Relaxed structures: Rb4PCl

In Rb4PCl, every Cl atom was replaced by F or Br. Each began in the structure of Rb4PCl, and the atoms and the lattice relaxed within its symmetry.

Rb4PBr (P-6m2), held on the lattice of Rb4PCl, relaxed in PBEsol (GPAW):
{"group": "P-6m2", "cell": {"a": 5.683, "c": 7.484}, "sites": [["Br", "1e", "2/3", "1/3", 0], ["P", "1b", 0, 0, 0.5], ["Rb", "1a", 0, 0, 0], ["Rb", "1f", "2/3", "1/3", 0.5], ["Rb", "2h", "1/3", "2/3", 0.272]]}
